Relaxed structures: Li2TiF6

In Li2TiF6, a fraction x of the Li atoms was replaced by Na. Every composition used one cell of 9 atoms with 2 of these sites, and the atoms and the lattice relaxed.

Li2TiF6 (P-31m), relaxed in WC (Quantum ESPRESSO):
{"group": "P-31m", "cell": {"a": 4.899, "c": 4.439}, "sites": [["F", "6k", 0, 0.3127, 0.2544], ["Li", "2c", "1/3", "2/3", 0], ["Ti", "1b", 0, 0, 0.5]]}

Li2TiF6 (P-31m), relaxed in mBEEF (VASP):
{"group": "P-31m", "cell": {"a": 4.852, "c": 4.436}, "sites": [["F", "6k", 0, 0.3154, 0.2536], ["Li", "2c", "1/3", "2/3", 0], ["Ti", "1b", 0, 0, 0.5]]}

NaLiTiF6 (P312), relaxed in mBEEF (VASP):
{"group": "P312", "cell": {"a": 5.09, "c": 4.564}, "sites": [["F", "6l", 0.3124, 0.0239, 0.2611], ["Li", "1e", "2/3", "1/3", 0], ["Na", "1c", "1/3", "2/3", 0], ["Ti", "1b", 0, 0, 0.5]]}

NaLiTiF6 (P312), relaxed in r2SCAN+D3(BJ)-ATM (our DFT code):
{"group": "P312", "cell": {"a": 5.075, "c": 4.538}, "sites": [["F", "6l", 0.3133, 0.0245, 0.2607], ["Li", "1e", "2/3", "1/3", 0], ["Na", "1c", "1/3", "2/3", 0], ["Ti", "1b", 0, 0, 0.5]]}

Na2TiF6 (P-31m), relaxed in mBEEF (VASP):
{"group": "P-31m", "cell": {"a": 5.347, "c": 4.617}, "sites": [["F", "6k", 0, 0.2886, 0.2677], ["Na", "2c", "1/3", "2/3", 0], ["Ti", "1b", 0, 0, 0.5]]}
